Relaxed structures: CaZnSbH

The amount of Sn in CaZnSbH was varied, by putting it in place of one Sb atom in cells of 32 and 16 atoms. In each cell the atoms and the lattice relaxed.

CaZnSbH (R3m), relaxed in PBEsol (VASP):
{"group": "R3m", "cell": {"a": 4.283, "c": 15.58}, "sites": [["Ca", "3a", 0, 0, 0.9995], ["H", "3a", 0, 0, 0.3012], ["Sb", "3a", 0, 0, 0.7983], ["Zn", "3a", 0, 0, 0.1936]]}

Sn substituting for Sb in CaZnSbH (R3m), 12.5% Sn, spin-polarized, relaxed in r2SCAN (VASP):
{"group": "R3m", "cell": {"a": 8.613, "c": 31.8}, "sites": [["Ca", "3a", 0, 0, 0.5003], ["Ca", "3a", 0, 0, 0.9997], ["Ca", "9b", 0.1675, 0.3351, 0.333], ["Ca", "9b", 0.1676, 0.3352, 0.8336], ["H", "3a", 0, 0, 0.3507], ["H", "3a", 0, 0, 0.8508], ["H", "9b", 0.0101, 0.5051, 0.3497], ["H", "9b", 0.1687, 0.3373, 0.1843], ["Sb", "3a", 0, 0, 0.6003], ["Sb", "9b", 0.1668, 0.3336, 0.9335], ["Sb", "9b", 0.1669, 0.3339, 0.4332], ["Sn", "3a", 0, 0, 0.1009], ["Zn", "3a", 0, 0, 0.4034], ["Zn", "3a", 0, 0, 0.9034], ["Zn", "9b", 0.1673, 0.3345, 0.2369], ["Zn", "9b", 0.1686, 0.3373, 0.7358]]}

Sn substituting for Sb in CaZnSbH (R3m), 12.5% Sn, spin-polarized, relaxed in PBEsol (VASP):
{"group": "R3m", "cell": {"a": 8.529, "c": 31.368}, "sites": [["Ca", "3a", 0, 0, 0.0003], ["Ca", "3a", 0, 0, 0.5008], ["Ca", "9b", 0.1674, 0.3349, 0.3335], ["Ca", "9b", 0.1675, 0.3351, 0.8341], ["H", "3a", 0, 0, 0.3497], ["H", "3a", 0, 0, 0.8498], ["H", "9b", 0.0095, 0.5048, 0.3487], ["H", "9b", 0.1684, 0.3368, 0.1832], ["Sb", "3a", 0, 0, 0.6011], ["Sb", "9b", 0.1668, 0.3336, 0.9342], ["Sb", "9b", 0.1671, 0.3343, 0.434], ["Sn", "3a", 0, 0, 0.1017], ["Zn", "3a", 0, 0, 0.4032], ["Zn", "3a", 0, 0, 0.9032], ["Zn", "9b", 0.1671, 0.3343, 0.2366], ["Zn", "9b", 0.1689, 0.3377, 0.7356]]}

Sn substituting for Sb in CaZnSbH (R3m), 25% Sn, relaxed in r2SCAN (VASP):
{"group": "R3m", "cell": {"a": 8.566, "c": 16.049}, "sites": [["Ca", "3a", 0, 0, 0.0005], ["Ca", "9b", 0.0035, 0.5017, 0.0003], ["H", "3a", 0, 0, 0.7024], ["H", "9b", 0.169, 0.338, 0.034], ["Sb", "9b", 0.0009, 0.5005, 0.1996], ["Sn", "3a", 0, 0, 0.2023], ["Zn", "3a", 0, 0, 0.8069], ["Zn", "9b", 0.0053, 0.5026, 0.8053]]}

Sn substituting for Sb in CaZnSbH (R3m), 25% Sn, relaxed in PBEsol (VASP):
{"group": "R3m", "cell": {"a": 8.479, "c": 15.853}, "sites": [["Ca", "3a", 0, 0, 0.0014], ["Ca", "9b", 0.0027, 0.5014, 0.0013], ["H", "3a", 0, 0, 0.7008], ["H", "9b", 0.1687, 0.3374, 0.032], ["Sb", "9b", 0.0014, 0.5007, 0.2008], ["Sn", "3a", 0, 0, 0.204], ["Zn", "3a", 0, 0, 0.8068], ["Zn", "9b", 0.0057, 0.5028, 0.8049]]}
